Relaxed structures: SrCoPdO6

A uniaxial stress strained SrCoPdO6 along [0001]. Positive strain is tensile. The atoms and the rest of the lattice relaxed, so that the only stress is the imposed one.

SrCoPdO6 (P-31m), -2% uniaxial strain along [0001], spin-polarized, relaxed in r2SCAN (VASP):
{"group": "P-31m", "cell": {"a": 5.022, "c": 10.651}, "sites": [["Co", "2c", "1/3", "2/3", 0], ["O", "6k", 0, 0.3679, 0.6048], ["O", "6k", 0, 0.3926, 0.0946], ["Pd", "2d", "1/3", "2/3", 0.5], ["Sr", "2e", 0, 0, 0.2422]]}

SrCoPdO6 (P-31m), -2% uniaxial strain along [0001], spin-polarized, relaxed in PBEsol (VASP):
{"group": "P-31m", "cell": {"a": 5.013, "c": 10.529}, "sites": [["Co", "2c", "1/3", "2/3", 0], ["O", "6k", 0, 0.3675, 0.6053], ["O", "6k", 0, 0.3927, 0.0953], ["Pd", "2d", "1/3", "2/3", 0.5], ["Sr", "2e", 0, 0, 0.2401]]}

SrCoPdO6 (P-31m), -1% uniaxial strain along [0001], spin-polarized, relaxed in r2SCAN (VASP):
{"group": "P-31m", "cell": {"a": 5.01, "c": 10.759}, "sites": [["Co", "2c", "1/3", "2/3", 0], ["O", "6k", 0, 0.3671, 0.6041], ["O", "6k", 0, 0.3917, 0.0939], ["Pd", "2d", "1/3", "2/3", 0.5], ["Sr", "2e", 0, 0, 0.2426]]}

SrCoPdO6 (P-31m), -1% uniaxial strain along [0001], spin-polarized, relaxed in PBEsol (VASP):
{"group": "P-31m", "cell": {"a": 5.001, "c": 10.637}, "sites": [["Co", "2c", "1/3", "2/3", 0], ["O", "6k", 0, 0.3667, 0.6046], ["O", "6k", 0, 0.3917, 0.0945], ["Pd", "2d", "1/3", "2/3", 0.5], ["Sr", "2e", 0, 0, 0.2404]]}

SrCoPdO6 (P-31m), +1% uniaxial strain along [0001], spin-polarized, relaxed in r2SCAN (VASP):
{"group": "P-31m", "cell": {"a": 4.986, "c": 10.977}, "sites": [["Co", "2c", "1/3", "2/3", 0], ["O", "6k", 0, 0.3655, 0.6029], ["O", "6k", 0, 0.39, 0.0924], ["Pd", "2d", "1/3", "2/3", 0.5], ["Sr", "2e", 0, 0, 0.2433]]}

SrCoPdO6 (P-31m), +1% uniaxial strain along [0001], spin-polarized, relaxed in PBEsol (VASP):
{"group": "P-31m", "cell": {"a": 4.977, "c": 10.852}, "sites": [["Co", "2c", "1/3", "2/3", 0], ["O", "6k", 0, 0.3652, 0.6033], ["O", "6k", 0, 0.3899, 0.093], ["Pd", "2d", "1/3", "2/3", 0.5], ["Sr", "2e", 0, 0, 0.241]]}

SrCoPdO6 (P-31m), +2% uniaxial strain along [0001], spin-polarized, relaxed in PBEsol (VASP) (doubtful):
{"group": "P-31m", "cell": {"a": 4.965, "c": 10.959}, "sites": [["Co", "2c", "1/3", "2/3", 0], ["O", "6k", 0, 0.3644, 0.6027], ["O", "6k", 0, 0.389, 0.0923], ["Pd", "2d", "1/3", "2/3", 0.5], ["Sr", "2e", 0, 0, 0.2414]]}

SrCoPdO6 (P-31m), +2% uniaxial strain along [0001], other dimensions held, spin-polarized, relaxed in r2SCAN (VASP):
{"group": "P-31m", "cell": {"a": 4.998, "c": 11.086}, "sites": [["Co", "2c", "1/3", "2/3", 0], ["O", "6k", 0, 0.3654, 0.6019], ["O", "6k", 0, 0.3897, 0.0915], ["Pd", "2d", "1/3", "2/3", 0.5], ["Sr", "2e", 0, 0, 0.2441]]}

SrCoPdO6 (P-31m), +2% uniaxial strain along [0001], other dimensions held, spin-polarized, relaxed in PBEsol (VASP):
{"group": "P-31m", "cell": {"a": 4.989, "c": 10.959}, "sites": [["Co", "2c", "1/3", "2/3", 0], ["O", "6k", 0, 0.3652, 0.6024], ["O", "6k", 0, 0.3895, 0.0921], ["Pd", "2d", "1/3", "2/3", 0.5], ["Sr", "2e", 0, 0, 0.2417]]}
